Computed properties of GaB3N3As (R3m)

This crystal was built from AlB3N3As (R3m; itself made from BN by substitution) by replacing Al by Ga.

How was it computed?
The geometry is from r2SCAN (500 eV cutoff) under symmetry constraints. Values from the hybrid HSE06 and PBEsol follow a separate relaxation.

Computing times, on virtual CPUs of a shared AMD EPYC server
Method | k-points | One run
r2SCAN | 14×14×14 | 2.3 min on 1 CPU
PBEsol | 14×14×14 | 76 s on 1 CPU
r2SCAN+rVV10 | 14×14×14 | 4 min on 2 CPUs
HSE06 | 11×11×11 | 66 s on 8 CPUs
HISS+SOC | 11×11×11 | 7.4 min on 16 CPUs
One run is the wall time to compute the 8-atom cell from scratch, at fixed geometry with those k-points, plus any analysis of its bands, orbitals and charges, which differs between methods.

A machine-learned potential finds that this structure, once disturbed, distorts and gains at least 211 meV per atom. HSE06 tends to make a metal's bands too wide and its moments too large, so a GGA is often nearer to measurement. The density of states is a broadened average over interpolated bands, and can be 20% or more from the value at the Fermi level itself.

Where are the atoms?
The crystal is trigonal (R3m). Its primitive cell in JSON:
{"lattice_angstrom": [[1.4775, 2.5591, 0.0], [-1.4775, 2.5591, 0.0], [0.0, -1.706, 9.6966]], "species": ["B", "B", "B", "N", "N", "N", "Ga", "As"], "fractional": [[0.993, 0.993, 0.9791], [0.256, 0.256, 0.7681], [0.5182, 0.5182, 0.5545], [0.3079, 0.3079, 0.9237], [0.5711, 0.5711, 0.7134], [0.0444, 0.0444, 0.1331], [0.7384, 0.7384, 0.2153], [0.8209, 0.8209, 0.4628]]}

What is known of its stability?
At 0 K, r2SCAN finds no imaginary vibration at the zone centre, though the machine-learned potential PET-OMAD-S finds almost no stiffness against one strain.

What does the calculation predict?
Formation energy (eV/atom): r2SCAN gives −0.305, HSE06 gives −0.251, PBEsol gives −0.320
Volume per atom (Å³): r2SCAN gives 9.17, HSE06 gives 9.09, PBEsol gives 9.07
Bulk modulus (GPa): PBEsol gives 205
Density of states at E_F (states/eV per atom): r2SCAN gives 0.06, HSE06 gives 0.03, PBEsol gives 0.08

It has no band gap in r2SCAN. It has none in HSE06 either.